Relaxed structures: CdO

The amount of In in CdO was varied, by putting it in place of one Cd atom in cells of 32, 16 and 8 atoms. In each cell the atoms and the lattice relaxed.

In substituting for Cd in CdO (Fm-3m), 6.25% In, relaxed in r2SCAN (VASP):
{"group": "Im-3m", "cell": {"a": 9.463}, "sites": [["Cd", "6b", 0, 0, 0.5], ["Cd", "24h", 0, 0.2506, 0.2506], ["In", "2a", 0, 0, 0], ["O", "8c", 0.25, 0.25, 0.25], ["O", "12d", 0, 0.25, 0.5], ["O", "12e", 0, 0, 0.2364]]}

In substituting for Cd in CdO (Fm-3m), 6.25% In, relaxed in PBEsol (Quantum ESPRESSO):
{"group": "Im-3m", "cell": {"a": 9.402}, "sites": [["Cd", "6b", 0, 0, 0.5], ["Cd", "24h", 0, 0.2506, 0.2506], ["In", "2a", 0, 0, 0], ["O", "8c", 0.25, 0.25, 0.25], ["O", "12d", 0, 0.25, 0.5], ["O", "12e", 0, 0, 0.2366]]}

In substituting for Cd in CdO (Fm-3m), 12.5% In, relaxed in r2SCAN (VASP):
{"group": "Fm-3m", "cell": {"a": 9.48}, "sites": [["Cd", "4b", 0, 0, 0.5], ["Cd", "24d", 0, 0.25, 0.25], ["In", "4a", 0, 0, 0], ["O", "8c", 0.25, 0.25, 0.25], ["O", "24e", 0, 0, 0.2388]]}

In substituting for Cd in CdO (Fm-3m), 12.5% In, relaxed in PBEsol (Quantum ESPRESSO):
{"group": "Fm-3m", "cell": {"a": 9.419}, "sites": [["Cd", "4b", 0, 0, 0.5], ["Cd", "24d", 0, 0.25, 0.25], ["In", "4a", 0, 0, 0], ["O", "8c", 0.25, 0.25, 0.25], ["O", "24e", 0, 0, 0.239]]}

In substituting for Cd in CdO (Fm-3m), 25% In, relaxed in r2SCAN (VASP):
{"group": "Pm-3m", "cell": {"a": 4.759}, "sites": [["Cd", "3c", 0, 0.5, 0.5], ["In", "1a", 0, 0, 0], ["O", "1b", 0.5, 0.5, 0.5], ["O", "3d", 0, 0, 0.5]]}

In substituting for Cd in CdO (Fm-3m), 25% In, relaxed in PBEsol (Quantum ESPRESSO):
{"group": "Pm-3m", "cell": {"a": 4.729}, "sites": [["Cd", "3c", 0, 0.5, 0.5], ["In", "1a", 0, 0, 0], ["O", "1b", 0.5, 0.5, 0.5], ["O", "3d", 0, 0, 0.5]]}

In substituting for Cd in CdO (Fm-3m), 25% In, relaxed in WC (GPAW):
{"group": "Pm-3m", "cell": {"a": 4.726}, "sites": [["Cd", "3c", 0, 0.5, 0.5], ["In", "1a", 0, 0, 0], ["O", "1b", 0.5, 0.5, 0.5], ["O", "3d", 0, 0, 0.5]]}

In substituting for Cd in CdO (Fm-3m), 25% In, relaxed in LAK (VASP):
{"group": "Pm-3m", "cell": {"a": 4.823}, "sites": [["Cd", "3c", 0, 0.5, 0.5], ["In", "1a", 0, 0, 0], ["O", "1b", 0.5, 0.5, 0.5], ["O", "3d", 0, 0, 0.5]]}
